Relaxed structures: WMo3C4

In WMo3C4, one C atom in 16 (next to 6 Mo) was replaced by O, S or Cl. All runs used one cell of 32 atoms, in which the atoms and the lattice relaxed.

WMo3C4 (P63/mmc), relaxed in r2SCAN (VASP):
{"group": "P6_3/mmc", "cell": {"a": 5.833, "c": 5.704}, "sites": [["C", "2c", "1/3", "2/3", 0.25], ["C", "6h", 0.1658, 0.3316, 0.75], ["Mo", "6g", 0, 0.5, 0], ["W", "2a", 0, 0, 0]]}

WMo3C4 (P63/mmc), relaxed in PBEsol (GPAW):
{"group": "P6_3/mmc", "cell": {"a": 5.777, "c": 5.686}, "sites": [["C", "2c", "1/3", "2/3", 0.25], ["C", "6h", 0.1662, 0.3324, 0.75], ["Mo", "6g", 0, 0.5, 0], ["W", "2a", 0, 0, 0]]}

O substituting for C (next to 6 Mo) in WMo3C4 (P63/mmc), 1 in 16, relaxed in r2SCAN (VASP):
{"group": "P-6m2", "cell": {"a": 5.826, "c": 11.423}, "sites": [["C", "1f", "2/3", "1/3", 0.5], ["C", "2h", "1/3", "2/3", 0.249], ["C", "3j", 0.1661, 0.3322, 0], ["C", "3k", 0.1658, 0.3316, 0.5], ["C", "6n", 0.3326, 0.1663, 0.2493], ["Mo", "6n", 0.012, 0.506, 0.1264], ["Mo", "6n", 0.5014, 0.0027, 0.375], ["O", "1e", "2/3", "1/3", 0], ["W", "2g", 0, 0, 0.1261], ["W", "2g", 0, 0, 0.3755]]}

O substituting for C (next to 6 Mo) in WMo3C4 (P63/mmc), 1 in 16, relaxed in PBEsol (GPAW):
{"group": "P-6m2", "cell": {"a": 5.769, "c": 11.383}, "sites": [["C", "1f", "2/3", "1/3", 0.5], ["C", "2h", "1/3", "2/3", 0.2482], ["C", "3j", 0.1668, 0.3337, 0], ["C", "3k", 0.1662, 0.3324, 0.5], ["C", "6n", 0.333, 0.1665, 0.2497], ["Mo", "6n", 0.0077, 0.5038, 0.1263], ["Mo", "6n", 0.5007, 0.0013, 0.375], ["O", "1e", "2/3", "1/3", 0], ["W", "2g", 0, 0, 0.1258], ["W", "2g", 0, 0, 0.3755]]}

S substituting for C (next to 6 Mo) in WMo3C4 (P63/mmc), 1 in 16, relaxed in r2SCAN (VASP):
{"group": "P-6m2", "cell": {"a": 5.875, "c": 11.489}, "sites": [["C", "1f", "2/3", "1/3", 0.5], ["C", "2h", "1/3", "2/3", 0.2562], ["C", "3j", 0.1654, 0.3308, 0], ["C", "3k", 0.1656, 0.3313, 0.5], ["C", "6n", 0.3304, 0.1652, 0.2514], ["Mo", "6n", 0.0192, 0.5096, 0.1308], ["Mo", "6n", 0.5019, 0.0038, 0.3765], ["S", "1e", "2/3", "1/3", 0], ["W", "2g", 0, 0, 0.1262], ["W", "2g", 0, 0, 0.3759]]}

S substituting for C (next to 6 Mo) in WMo3C4 (P63/mmc), 1 in 16, relaxed in PBEsol (GPAW):
{"group": "P-6m2", "cell": {"a": 5.815, "c": 11.458}, "sites": [["C", "1f", "2/3", "1/3", 0.5], ["C", "2h", "1/3", "2/3", 0.2555], ["C", "3j", 0.1661, 0.3323, 0], ["C", "3k", 0.1661, 0.3321, 0.5], ["C", "6n", 0.3311, 0.1655, 0.2517], ["Mo", "6n", 0.0156, 0.5078, 0.1309], ["Mo", "6n", 0.5012, 0.0024, 0.3765], ["S", "1e", "2/3", "1/3", 0], ["W", "2g", 0, 0, 0.126], ["W", "2g", 0, 0, 0.3759]]}

Cl substituting for C (next to 6 Mo) in WMo3C4 (P63/mmc), 1 in 16, relaxed in r2SCAN (VASP):
{"group": "P-6m2", "cell": {"a": 5.888, "c": 11.489}, "sites": [["C", "1f", "2/3", "1/3", 0.5], ["C", "2h", "1/3", "2/3", 0.2578], ["C", "3j", 0.165, 0.33, 0], ["C", "3k", 0.1655, 0.3309, 0.5], ["C", "6n", 0.3312, 0.1656, 0.2504], ["Cl", "1e", "2/3", "1/3", 0], ["Mo", "6n", 0.0306, 0.5153, 0.1322], ["Mo", "6n", 0.5033, 0.0067, 0.3766], ["W", "2g", 0, 0, 0.1263], ["W", "2g", 0, 0, 0.3763]]}

Cl substituting for C (next to 6 Mo) in WMo3C4 (P63/mmc), 1 in 16, relaxed in PBEsol (GPAW):
{"group": "P-6m2", "cell": {"a": 5.819, "c": 11.459}, "sites": [["C", "1f", "2/3", "1/3", 0.5], ["C", "2h", "1/3", "2/3", 0.2557], ["C", "3j", 0.1661, 0.3322, 0], ["C", "3k", 0.166, 0.3319, 0.5], ["C", "6n", 0.3317, 0.1659, 0.2511], ["Cl", "1e", "2/3", "1/3", 0], ["Mo", "6n", 0.0228, 0.5114, 0.1318], ["Mo", "6n", 0.502, 0.0039, 0.3766], ["W", "2g", 0, 0, 0.1261], ["W", "2g", 0, 0, 0.376]]}
